Crystal record: NiRu2Ga3 (P-3m1)

NiRu2Ga3 was modelled from RuGa (Pm-3m) by replacing 33.3% of the Ru by Ni in an ordered pattern.

Method
PBEsol: plane-wave DFT (VASP), gave the structure
PET-OMAD-S: machine-learned potential, relaxed for itself

Computing times, on virtual CPUs of a shared server
Method | k-points | One run
PBEsol (VASP) | 10×10×7 | 2 min on 1 CPU
PET-OMAD-S | n/a | 1.2 s on 1 CPU
One run is the wall time to compute the 6-atom cell from scratch, at fixed geometry with those k-points, plus any analysis of its bands, orbitals and charges, which differs between methods.

The properties listed below are for a state with no moment on Ni. The thermal expansion is from quasi-harmonic theory to first order, for the perfect crystal. Against 85 measured crystals, PBEsol's mean coefficient was typically 8% off in insulators and 12% in metals, mostly too low, and one time in ten a quarter off or more. The phonons were computed in supercells, with k-meshes of their own and a smearing of 0.3 eV. The learned potential's expansion is only a rough guide: typically 10% off PBEsol's, and at times a third or more. A metal's electrons add a small part, which the learned potential leaves out. The heat capacity is that of harmonic phonons and any free electrons at the static lattice, with the work of expansion. Against 97 measured crystals, PBEsol's heat capacity was typically 1.5% off, and one time in ten 5% or more.

Structure
data_NiRu2Ga3
_symmetry_space_group_name_H-M 'P-3m1'
_symmetry_Int_Tables_number 164
_cell_length_a 4.185
_cell_length_b 4.185
_cell_length_c 5.103
_cell_angle_alpha 90
_cell_angle_beta 90
_cell_angle_gamma 120
loop_
_atom_site_label
_atom_site_fract_x
_atom_site_fract_y
_atom_site_fract_z
Ga1 0.6667 0.3333 0.3334
Ga2 0 0 0
Ni1 0 0 0.5
Ru1 0.3333 0.6667 0.1736

Stability
At 0 K, PBEsol finds no imaginary vibration at the zone centre. Its PBEsol energy of mixing from RuGa and NiGa in the Pm-3m structure is −38 meV/atom.

Properties
Property | Method and value
Formation energy (eV/atom) | PBEsol gives −0.380
Volume per atom (Å³) | PBEsol gives 12.90, PET-OMAD-S gives 12.85
Mean linear thermal expansion coefficient at 300 K (10⁻⁶/K) | PBEsol gives 10.3, PET-OMAD-S gives 11.0
Heat capacity at constant pressure at 300 K (J/(K·mol of atoms)) | PBEsol gives 24.0, PET-OMAD-S gives 23.9

It has no band gap in PBEsol.